Relaxed structures: In4P2AsSb

Films of In4P2AsSb with (11-20) faces were cut to different thicknesses. Each has the bulk's composition, and bare surfaces. Indices refer to the conventional cell of the ordered crystal (P3m1). The in-plane lattice was held at the bulk's, and all atoms relaxed.

The (11-20) surface of In4P2AsSb (P3m1), 4.3 Å film, relaxed in r2SCAN:
16
Lattice="14.2361 0 0 0 7.4731 0 0 0 15.1495" pbc="T T F"
Sb 6.098 3.737 5.962
As 9.716 6.178 6.246
P 13.219 3.889 6.423
P 2.466 6.12 6.443
In 3.581 3.987 7.163
In 7.318 5.911 7.234
In 10.871 4.086 7.278
In 0.116 5.949 7.281
In 10.871 0.349 7.871
In 0.116 2.213 7.868
In 7.318 2.175 7.915
In 3.581 0.25 7.986
P 13.219 0.152 8.726
P 2.466 2.383 8.707
As 9.716 2.442 8.903
Sb 6.098 0 9.188

The (11-20) surface of In4P2AsSb (P3m1), 4.3 Å film, relaxed in PBEsol:
16
Lattice="14.1438 0 0 0 7.4401 0 0 0 15.1495" pbc="T T F"
Sb 6.055 3.742 5.96
As 9.652 6.136 6.232
P 13.135 3.879 6.406
P 2.45 6.082 6.423
In 3.557 3.961 7.182
In 10.803 4.058 7.294
In 0.115 5.93 7.292
In 7.272 5.893 7.256
In 10.803 0.338 7.855
In 0.115 2.209 7.857
In 7.272 2.173 7.894
In 3.557 0.241 7.968
P 13.135 0.159 8.743
P 2.45 2.361 8.727
As 9.652 2.416 8.918
Sb 6.055 0.022 9.19

The (11-20) surface of In4P2AsSb (P3m1), 6.4 Å film, relaxed in r2SCAN:
24
Lattice="14.2361 0 0 0 7.4731 0 0 0 17.2991" pbc="T T F"
Sb 6.156 3.461 6.032
As 9.895 6.388 6.262
P 13.353 3.626 6.403
P 2.502 6.359 6.404
In 7.394 5.847 6.753
In 3.564 4.121 6.897
In 10.95 4.106 6.905
In 0.115 5.866 6.952
P 13.262 0.025 8.65
P 2.483 2.524 8.65
As 9.758 2.484 8.65
In 14.084 2.546 8.65
In 7.054 2.662 8.65
In 10.624 7.383 8.65
In 3.187 7.456 8.65
Sb 6.081 7.469 8.65
In 0.115 5.866 10.347
In 3.564 4.121 10.402
In 10.95 4.106 10.394
In 7.394 5.847 10.546
P 13.353 3.626 10.896
P 2.502 6.359 10.895
As 9.895 6.388 11.037
Sb 6.156 3.461 11.267

The (11-20) surface of In4P2AsSb (P3m1), 6.4 Å film, relaxed in PBEsol:
24
Lattice="14.1438 0 0 0 7.4401 0 0 0 17.2991" pbc="T T F"
Sb 6.115 3.441 6.041
As 9.833 6.364 6.26
P 13.274 3.602 6.399
P 2.492 6.339 6.399
In 7.343 5.814 6.784
In 3.542 4.108 6.92
In 10.883 4.092 6.928
In 0.117 5.834 6.973
Sb 6.033 0.017 8.65
P 13.174 0.032 8.65
P 2.463 2.507 8.65
As 9.692 2.458 8.65
In 13.986 2.548 8.65
In 7.008 2.678 8.65
In 10.553 7.326 8.65
In 3.155 7.411 8.65
In 0.117 5.834 10.326
In 3.542 4.108 10.379
In 10.883 4.092 10.371
In 7.343 5.814 10.515
P 13.274 3.602 10.9
P 2.492 6.339 10.9
As 9.833 6.364 11.039
Sb 6.115 3.441 11.258

The (11-20) surface of In4P2AsSb (P3m1), 8.6 Å film, relaxed in r2SCAN:
32
Lattice="14.2361 0 0 0 7.4731 0 0 0 19.4486" pbc="T T F"
Sb 6.132 3.529 5.883
As 9.891 6.338 6.244
P 13.377 3.686 6.434
P 2.529 6.3 6.479
In 7.407 5.808 6.833
In 3.619 4.092 7.027
In 10.999 4.131 7.034
In 0.169 5.86 7.145
In 7.145 2.59 8.37
In 10.666 7.435 8.529
In 3.272 0.005 8.611
In 14.114 2.513 8.576
P 13.273 0.035 8.715
P 2.485 2.491 8.676
As 9.799 2.486 8.67
Sb 6.131 7.47 8.685
P 13.273 3.771 10.734
In 3.272 3.741 10.838
Sb 6.131 3.733 10.763
P 2.485 6.228 10.772
As 9.799 6.223 10.779
In 10.666 3.698 10.92
In 14.114 6.249 10.872
In 7.145 6.326 11.078
In 0.169 2.123 12.304
In 3.619 0.355 12.422
In 10.999 0.395 12.414
In 7.407 2.072 12.616
P 2.529 2.563 12.97
P 13.377 7.422 13.014
As 9.891 2.601 13.205
Sb 6.132 7.265 13.565

The (11-20) surface of In4P2AsSb (P3m1), 8.6 Å film, relaxed in PBEsol:
32
Lattice="14.1438 0 0 0 7.4401 0 0 0 19.4486" pbc="T T F"
Sb 6.085 3.516 5.886
As 9.822 6.311 6.249
P 13.3 3.667 6.439
P 2.524 6.278 6.488
In 7.354 5.769 6.879
In 3.602 4.078 7.061
In 10.935 4.122 7.065
In 0.177 5.828 7.179
In 7.097 2.591 8.362
In 10.592 7.388 8.535
In 14.015 2.508 8.587
In 3.247 7.439 8.626
Sb 6.09 0.008 8.709
P 13.183 0.041 8.723
P 2.464 2.472 8.683
As 9.734 2.466 8.676
Sb 6.09 3.728 10.74
P 13.183 3.761 10.726
In 3.247 3.719 10.823
P 2.464 6.192 10.766
As 9.734 6.186 10.773
In 10.592 3.668 10.914
In 14.015 6.229 10.862
In 7.097 6.311 11.087
In 0.177 2.108 12.27
In 3.602 0.358 12.387
In 10.935 0.402 12.383
In 7.354 2.049 12.57
P 2.524 2.557 12.961
P 13.3 7.387 13.009
As 9.822 2.591 13.199
Sb 6.085 7.236 13.562

The (11-20) surface of In4P2AsSb (P3m1), 10.7 Å film, relaxed in r2SCAN:
40
Lattice="14.2361 0 0 0 7.4731 0 0 0 21.5981" pbc="T T F"
Sb 6.143 3.489 5.894
As 9.936 6.35 6.243
P 13.412 3.661 6.482
P 2.549 6.314 6.501
In 7.435 5.796 6.719
In 3.641 4.106 7.031
In 11.026 4.133 7.011
In 0.194 5.848 7.141
In 7.142 2.595 8.41
Sb 6.125 0.001 8.513
As 9.801 2.472 8.62
In 10.688 7.428 8.557
P 13.287 0.048 8.691
P 2.504 2.488 8.688
In 14.138 2.521 8.656
In 3.274 7.47 8.662
Sb 6.132 3.715 10.799
In 10.705 3.711 10.799
P 13.304 3.743 10.799
In 3.277 3.764 10.799
P 2.458 6.246 10.799
As 9.863 6.241 10.799
In 14.089 6.248 10.799
In 7.217 6.286 10.799
P 13.287 0.048 12.907
P 2.504 2.488 12.91
In 14.138 2.521 12.942
In 3.274 7.47 12.936
As 9.801 2.472 12.978
In 10.688 7.428 13.041
Sb 6.125 0.001 13.085
In 7.142 2.595 13.188
In 0.194 5.848 14.457
In 3.641 4.106 14.567
In 11.026 4.133 14.587
In 7.435 5.796 14.879
P 13.412 3.661 15.116
P 2.549 6.314 15.097
As 9.936 6.35 15.355
Sb 6.143 3.489 15.704

The (11-20) surface of In4P2AsSb (P3m1), 10.7 Å film, relaxed in PBEsol:
40
Lattice="14.1438 0 0 0 7.4401 0 0 0 21.5981" pbc="T T F"
Sb 6.099 3.464 5.915
As 9.871 6.326 6.252
P 13.334 3.641 6.492
P 2.544 6.292 6.515
In 7.385 5.755 6.76
In 10.962 4.125 7.047
In 3.626 4.094 7.074
In 0.202 5.815 7.179
In 7.094 2.598 8.424
Sb 6.082 0.01 8.525
As 9.737 2.454 8.63
In 10.617 7.383 8.565
P 13.199 0.054 8.701
P 2.485 2.47 8.7
In 14.042 2.517 8.669
In 3.25 7.431 8.68
In 3.244 3.747 10.799
Sb 6.083 3.706 10.799
In 10.633 3.69 10.799
P 13.217 3.73 10.799
P 2.435 6.214 10.799
As 9.801 6.209 10.799
In 13.988 6.222 10.799
In 7.167 6.265 10.799
P 13.199 0.054 12.897
P 2.485 2.47 12.898
In 14.042 2.517 12.929
In 3.25 7.431 12.919
As 9.737 2.454 12.968
In 10.617 7.383 13.033
Sb 6.082 0.01 13.073
In 7.094 2.598 13.174
In 0.202 5.815 14.419
In 3.626 4.094 14.524
In 10.962 4.125 14.551
In 7.385 5.755 14.838
P 13.334 3.641 15.106
P 2.544 6.292 15.084
As 9.871 6.326 15.346
Sb 6.099 3.464 15.683
